Crystal record: Hf3Nb3Al6C10 (P-3m1)

Hf3Nb3Al6C10 was derived from Hf3Zr3Al6C10 (P-3m1; itself made from Hf3Al3C5 by substitution) by replacing Zr by Nb.

How was it computed?
GPAW relaxed the cell in PBEsol, with GPAW's PBE PAW data sets, plane waves to 550 eV, Gaussian smearing of 0.1 eV. A copy was also relaxed with the machine-learned potential SevenNet-l3i5.

Computing times, on virtual CPUs of a shared server
Method | k-points | One run
PBEsol (GPAW) | 10×10×1 | 1.8 min on 8 CPUs
SevenNet-l3i5 | n/a | 2.5 s on 1 CPU
One run is the wall time to compute the 22-atom cell from scratch, at fixed geometry with those k-points, plus any analysis of its bands, orbitals and charges, which differs between methods.

The density of states is a broadened average over interpolated bands, and can be 20% or more from the value at the Fermi level itself. The formation energy's elemental references include diamond-cubic C.

Where are the atoms?
data_Hf3Nb3Al6C10
_symmetry_space_group_name_H-M 'P-3m1'
_symmetry_Int_Tables_number 164
_cell_length_a 3.287
_cell_length_b 3.287
_cell_length_c 26.888
_cell_angle_alpha 90
_cell_angle_beta 90
_cell_angle_gamma 120
loop_
_atom_site_label
_atom_site_fract_x
_atom_site_fract_y
_atom_site_fract_z
C1 0.3333 0.6667 0.4496
C2 0 0 0.3464
C3 0 0 0.1433
C4 0.3333 0.6667 0.0463
C5 0.3333 0.6667 0.2452
Al1 0.3333 0.6667 0.3212
Al2 0.3333 0.6667 0.1703
Al3 0 0 0.2475
Nb1 0.6667 0.3333 0.089
Nb2 0 0 0
Hf1 0.6667 0.3333 0.4043
Hf2 0 0 0.5

What does the calculation predict?
Formation energy (eV/atom): PBEsol gives −0.463, SevenNet-l3i5 gives −0.500
Volume per atom (Å³): PBEsol gives 11.44, SevenNet-l3i5 gives 11.65
Bulk modulus (GPa): SevenNet-l3i5 gives 205
Density of states within 0.4 eV of E_F (states/eV per atom): PBEsol gives 0.20

It has no band gap in PBEsol.

What is known of its stability?
At 0 K, SevenNet-l3i5 finds no imaginary vibration at the zone centre.